CoCu8 (I4/mmm)

CoCu8 was modelled from PtCu8 (I4/mmm) by replacing Pt by Co.

How was it computed?
Structure relaxed by r2SCAN in the program VASP. Relaxed separately: PBEsol (VASP) and the machine-learned potential PET-OMat-S.

Computing times, on virtual CPUs of a shared Intel Xeon server
Method | k-points | One run
r2SCAN (VASP) | 9×9×9 | not given
r2SCAN (GPAW) | 9×9×9 | 13 min on 8 CPUs
PBEsol (VASP) | 9×9×9 | not given
PET-OMat-S | n/a | under 1 s on 1 CPU
PBEsol+DMFT (w2dynamics) | 10×10×10 | not given
One run is the wall time to compute the 9-atom cell from scratch, at fixed geometry with those k-points, plus any analysis of its bands, orbitals and charges, which differs between methods. DMFT's k-points and times are for primitive cells, which can have fewer atoms, and one run covers its bands and all the iterations of its loop.

r2SCAN tends to overstate a metal's moments. The density of states is a broadened average over interpolated bands, and can be 20% or more from the value at the Fermi level itself. The spins were started parallel, and another order may lie lower.

Where are the atoms?
The crystal is tetragonal (I4/mmm). Its primitive cell in POSCAR format:
CoCu8
1.0
-3.7984 3.7984 1.7957
3.7984 -3.7984 1.7957
3.7984 3.7984 -1.7957
Cu Co
8 1
Direct
0.3333 0.3333 0.6667
0.6667 0.6667 0.3333
0.3333 0.6667 0
0.6667 0.3333 0
0 0.3334 0.3334
0 0.6666 0.6666
0.3334 0 0.3334
0.6666 0 0.6666
0 0 0

What does the calculation predict?
Property | Method and value
Formation energy (eV/atom) | r2SCAN gives 0.053, PBEsol gives 0.078, PET-OMat-S gives 0.073
Spin moment per atom (μB) | r2SCAN gives 0.20, PBEsol gives 0.12
Volume per atom (Å³) | r2SCAN gives 11.51, PBEsol gives 11.23, PET-OMat-S gives 11.69
Bulk modulus (GPa) | PET-OMat-S gives 147
Density of states at E_F (states/eV per atom) | r2SCAN gives 0.32, PBEsol gives 0.71

It has no band gap in r2SCAN. Dynamical mean-field theory (PBEsol+DMFT in w2dynamics; U = 7.3 eV and J = 0.88 eV on Co d) describes the paramagnet at 600 K. Such results depend on U and J. The paramagnet is a metal whose quasiparticles are damped, so its mass enhancement is rough. It has a mass enhancement of 3.2 and unscreened d moments of up to 1.3 μB.

What is known of its stability?
At 0 K, PET-OMat-S finds no imaginary vibration in a supercell of 72 atoms. In r2SCAN it is unstable against its elements.